Relaxed structures: MgCu4Bi

The amount of Sn in MgCu4Bi was varied, by putting it in place of one Bi atom in cells of 48 and 24 atoms. In each cell the atoms and the lattice relaxed.

MgCu4Bi (F-43m), relaxed in BEEF-vdW (VASP):
{"group": "F-43m", "cell": {"a": 7.322}, "sites": [["Bi", "4d", 0.25, 0.25, 0.75], ["Cu", "16e", 0.1262, 0.1262, 0.3738], ["Mg", "4a", 0, 0, 0]]}

MgCu4Bi (F-43m), relaxed in r2SCAN+rVV10 (our DFT code):
{"group": "F-43m", "cell": {"a": 7.129}, "sites": [["Bi", "4d", 0.25, 0.25, 0.75], ["Cu", "16e", 0.1261, 0.1261, 0.3739], ["Mg", "4a", 0, 0, 0]]}

MgCu4Bi (F-43m), relaxed in HISS (our DFT code):
{"group": "F-43m", "cell": {"a": 7.23}, "sites": [["Bi", "4d", 0.25, 0.25, 0.75], ["Cu", "16e", 0.1262, 0.1262, 0.3738], ["Mg", "4a", 0, 0, 0]]}

MgCu4Bi (F-43m), relaxed in LDA (CP2K):
{"group": "F-43m", "cell": {"a": 7.09}, "sites": [["Bi", "4d", 0.25, 0.25, 0.75], ["Cu", "16e", 0.126, 0.126, 0.374], ["Mg", "4a", 0, 0, 0]]}

Sn substituting for Bi in MgCu4Bi (F-43m), 12.5% Sn, relaxed in r2SCAN (our DFT code):
{"group": "F-43m", "cell": {"a": 14.276}, "sites": [["Bi", "4b", 0, 0, 0.5], ["Bi", "24g", 0.0001, 0.25, 0.25], ["Cu", "16e", 0.1878, 0.1878, 0.8122], ["Cu", "16e", 0.1879, 0.1879, 0.3121], ["Cu", "48h", 0.0607, 0.0607, 0.8151], ["Cu", "48h", 0.0618, 0.0618, 0.3116], ["Mg", "16e", 0.1235, 0.1235, 0.1235], ["Mg", "16e", 0.1251, 0.1251, 0.6251], ["Sn", "4a", 0, 0, 0]]}

Sn substituting for Bi in MgCu4Bi (F-43m), 12.5% Sn, relaxed in PBEsol (our DFT code):
{"group": "F-43m", "cell": {"a": 14.211}, "sites": [["Bi", "4b", 0, 0, 0.5], ["Bi", "24g", 0.0002, 0.25, 0.25], ["Cu", "16e", 0.1877, 0.1877, 0.8123], ["Cu", "16e", 0.1879, 0.1879, 0.3121], ["Cu", "48h", 0.0609, 0.0609, 0.8149], ["Cu", "48h", 0.0619, 0.0619, 0.3117], ["Mg", "16e", 0.1235, 0.1235, 0.1235], ["Mg", "16e", 0.1252, 0.1252, 0.6252], ["Sn", "4a", 0, 0, 0]]}

Sn substituting for Bi in MgCu4Bi (F-43m), 12.5% Sn, relaxed in BEEF-vdW (VASP):
{"group": "F-43m", "cell": {"a": 14.595}, "sites": [["Bi", "4b", 0, 0, 0.5], ["Bi", "24g", 0.0001, 0.25, 0.25], ["Cu", "16e", 0.1878, 0.1878, 0.8122], ["Cu", "16e", 0.1879, 0.1879, 0.3121], ["Cu", "48h", 0.0607, 0.0607, 0.8147], ["Cu", "48h", 0.0618, 0.0618, 0.3115], ["Mg", "16e", 0.1235, 0.1235, 0.1235], ["Mg", "16e", 0.1252, 0.1252, 0.6252], ["Sn", "4a", 0, 0, 0]]}

Sn substituting for Bi in MgCu4Bi (F-43m), 12.5% Sn, relaxed in r2SCAN+rVV10 (our DFT code):
{"group": "F-43m", "cell": {"a": 14.213}, "sites": [["Bi", "4b", 0, 0, 0.5], ["Bi", "24g", 0.0001, 0.25, 0.25], ["Cu", "16e", 0.1877, 0.1877, 0.8123], ["Cu", "16e", 0.1879, 0.1879, 0.3121], ["Cu", "48h", 0.0607, 0.0607, 0.815], ["Cu", "48h", 0.0619, 0.0619, 0.3116], ["Mg", "16e", 0.1236, 0.1236, 0.1236], ["Mg", "16e", 0.1251, 0.1251, 0.6251], ["Sn", "4a", 0, 0, 0]]}

Sn substituting for Bi in MgCu4Bi (F-43m), 12.5% Sn, relaxed in HSE06 (our DFT code):
{"group": "F-43m", "cell": {"a": 14.426}, "sites": [["Bi", "4b", 0, 0, 0.5], ["Bi", "24g", 0, 0.25, 0.25], ["Cu", "16e", 0.1878, 0.1878, 0.8122], ["Cu", "16e", 0.1879, 0.1879, 0.3121], ["Cu", "48h", 0.0608, 0.0608, 0.8149], ["Cu", "48h", 0.0619, 0.0619, 0.3116], ["Mg", "16e", 0.1235, 0.1235, 0.1235], ["Mg", "16e", 0.1252, 0.1252, 0.6252], ["Sn", "4a", 0, 0, 0]]}

Sn substituting for Bi in MgCu4Bi (F-43m), 12.5% Sn, relaxed in LDA (CP2K):
{"group": "F-43m", "cell": {"a": 14.136}, "sites": [["Bi", "4b", 0, 0, 0.5], ["Bi", "24g", 0.0002, 0.25, 0.25], ["Cu", "16e", 0.1877, 0.1877, 0.8123], ["Cu", "16e", 0.1878, 0.1878, 0.3122], ["Cu", "48h", 0.0608, 0.0608, 0.8149], ["Cu", "48h", 0.0619, 0.0619, 0.3116], ["Mg", "16e", 0.1235, 0.1235, 0.1235], ["Mg", "16e", 0.1253, 0.1253, 0.6253], ["Sn", "4a", 0, 0, 0]]}

Sn substituting for Bi in MgCu4Bi (F-43m), 25% Sn, relaxed in r2SCAN (our DFT code):
{"group": "P-43m", "cell": {"a": 7.118}, "sites": [["Bi", "3d", 0, 0, 0.5], ["Cu", "4e", 0.1246, 0.1246, 0.1246], ["Cu", "12i", 0.1292, 0.3786, 0.3786], ["Mg", "4e", 0.253, 0.253, 0.747], ["Sn", "1b", 0.5, 0.5, 0.5]]}

Sn substituting for Bi in MgCu4Bi (F-43m), 25% Sn, relaxed in PBEsol (our DFT code):
{"group": "P-43m", "cell": {"a": 7.087}, "sites": [["Bi", "3d", 0, 0, 0.5], ["Cu", "4e", 0.1247, 0.1247, 0.1247], ["Cu", "12i", 0.1288, 0.3783, 0.3783], ["Mg", "4e", 0.253, 0.253, 0.747], ["Sn", "1b", 0.5, 0.5, 0.5]]}

Sn substituting for Bi in MgCu4Bi (F-43m), 25% Sn, relaxed in BEEF-vdW (VASP):
{"group": "P-43m", "cell": {"a": 7.277}, "sites": [["Bi", "3d", 0, 0, 0.5], ["Cu", "4e", 0.1247, 0.1247, 0.1247], ["Cu", "12i", 0.1286, 0.3785, 0.3785], ["Mg", "4e", 0.2532, 0.2532, 0.7468], ["Sn", "1b", 0.5, 0.5, 0.5]]}

Sn substituting for Bi in MgCu4Bi (F-43m), 25% Sn, relaxed in r2SCAN+rVV10 (our DFT code):
{"group": "P-43m", "cell": {"a": 7.087}, "sites": [["Bi", "3d", 0, 0, 0.5], ["Cu", "4e", 0.1246, 0.1246, 0.1246], ["Cu", "12i", 0.1291, 0.3785, 0.3785], ["Mg", "4e", 0.253, 0.253, 0.747], ["Sn", "1b", 0.5, 0.5, 0.5]]}

Sn substituting for Bi in MgCu4Bi (F-43m), 25% Sn, relaxed in HISS (our DFT code):
{"group": "P-43m", "cell": {"a": 7.179}, "sites": [["Bi", "3d", 0, 0, 0.5], ["Cu", "4e", 0.1246, 0.1246, 0.1246], ["Cu", "12i", 0.1291, 0.3785, 0.3785], ["Mg", "4e", 0.2532, 0.2532, 0.7468], ["Sn", "1b", 0.5, 0.5, 0.5]]}

Sn substituting for Bi in MgCu4Bi (F-43m), 25% Sn, relaxed in HSE06 (our DFT code):
{"group": "P-43m", "cell": {"a": 7.191}, "sites": [["Bi", "3d", 0, 0, 0.5], ["Cu", "4e", 0.1246, 0.1246, 0.1246], ["Cu", "12i", 0.129, 0.3785, 0.3785], ["Mg", "4e", 0.2531, 0.2531, 0.7469], ["Sn", "1b", 0.5, 0.5, 0.5]]}

Sn substituting for Bi in MgCu4Bi (F-43m), 25% Sn, relaxed in LDA (CP2K):
{"group": "P-43m", "cell": {"a": 7.049}, "sites": [["Bi", "3d", 0, 0, 0.5], ["Cu", "4e", 0.1248, 0.1248, 0.1248], ["Cu", "12i", 0.1289, 0.3783, 0.3783], ["Mg", "4e", 0.254, 0.254, 0.746], ["Sn", "1b", 0.5, 0.5, 0.5]]}
